Relaxed structures: Sn5Ge5H4

The hydrogen that caps both faces of a (110) film of SnGe was replaced by F or Cl. The film has 14 atoms in its cell. They relaxed, at the in-plane lattice that an earlier step gave it.

A sheet of Sn5Ge5H4, relaxed in PBE (GPAW):
14
Lattice="6.2055 0 0 0 4.388 0 0 0 24.6459" pbc="T T F"
H 0.574 0 6.56
H 3.968 2.194 6.72
Sn 1.571 0 7.986
Ge 3.07 2.194 8.01
Ge 0.002 0 10.141
Sn 4.663 2.194 10.145
Sn 1.556 0 12.323
Ge 3.107 2.194 12.323
Ge 0.002 0 14.505
Sn 4.663 2.194 14.501
Ge 3.07 2.194 16.636
Sn 1.571 0 16.66
H 3.968 2.194 17.926
H 0.574 0 18.086

A sheet of Sn5Ge5H4, with F for the outermost H, relaxed in PBE (GPAW):
14
Lattice="6.2055 0 0 0 4.388 0 0 0 24.7564" pbc="T T F"
F 0.323 0 6.516
F 4.167 2.194 6.581
Sn 1.577 0 7.999
Ge 3.092 2.194 7.994
Ge 0.017 0 10.186
Sn 4.668 2.194 10.188
Sn 1.559 0 12.378
Ge 3.114 2.194 12.378
Ge 0.017 0 14.57
Sn 4.668 2.194 14.569
Sn 1.577 0 16.758
Ge 3.092 2.194 16.763
F 0.323 0 18.241
F 4.167 2.194 18.175

A sheet of Sn5Ge5H4, with Cl for the outermost H, relaxed in PBE (GPAW):
14
Lattice="6.2055 0 0 0 4.388 0 0 0 25.4941" pbc="T T F"
Cl 0.645 0 6.226
Cl 4.152 2.194 6.588
Sn 1.545 0 8.396
Ge 3.022 2.194 8.45
Ge 6.14 0 10.552
Sn 4.613 2.194 10.589
Sn 1.494 0 12.747
Ge 3.038 2.194 12.747
Ge 6.14 0 14.942
Sn 4.613 2.194 14.905
Ge 3.022 2.194 17.044
Sn 1.545 0 17.098
Cl 4.152 2.194 18.907
Cl 0.645 0 19.268
